Relaxed structures: AgIn

In AgIn, every Ag atom was replaced by Ni, Cu, Pd or Au. Each began in the structure of AgIn, and the atoms and the lattice relaxed within its symmetry.

CuIn (P3m1), unstable to distortion according to a learned potential, relaxed in PBEsol (VASP):
{"group": "P3m1", "cell": {"a": 3.109, "c": 8.575}, "sites": [["Cu", "1a", 0, 0, 0.9722], ["Cu", "1c", "2/3", "1/3", 0.7779], ["In", "1a", 0, 0, 0.5377], ["In", "1b", "1/3", "2/3", 0.2122]]}

PdIn (P3m1), unstable to distortion according to a learned potential, relaxed in PBEsol (VASP):
{"group": "P3m1", "cell": {"a": 3.178, "c": 8.588}, "sites": [["In", "1a", 0, 0, 0.526], ["In", "1b", "1/3", "2/3", 0.2238], ["Pd", "1a", 0, 0, 0.9953], ["Pd", "1c", "2/3", "1/3", 0.7549]]}

AuIn (P3m1), unstable to distortion according to a learned potential, relaxed in PBEsol (VASP):
{"group": "P3m1", "cell": {"a": 3.696, "c": 7.563}, "sites": [["Au", "1a", 0, 0, 0.9909], ["Au", "1c", "2/3", "1/3", 0.7602], ["In", "1a", 0, 0, 0.528], ["In", "1b", "1/3", "2/3", 0.2209]]}

CuIn (P3m1), held on the lattice of AgIn, relaxed in PBEsol (VASP):
{"group": "P3m1", "cell": {"a": 3.118, "c": 9.673}, "sites": [["Cu", "1a", 0, 0, 0.9634], ["Cu", "1c", "2/3", "1/3", 0.7864], ["In", "1a", 0, 0, 0.5571], ["In", "1b", "1/3", "2/3", 0.1931]]}
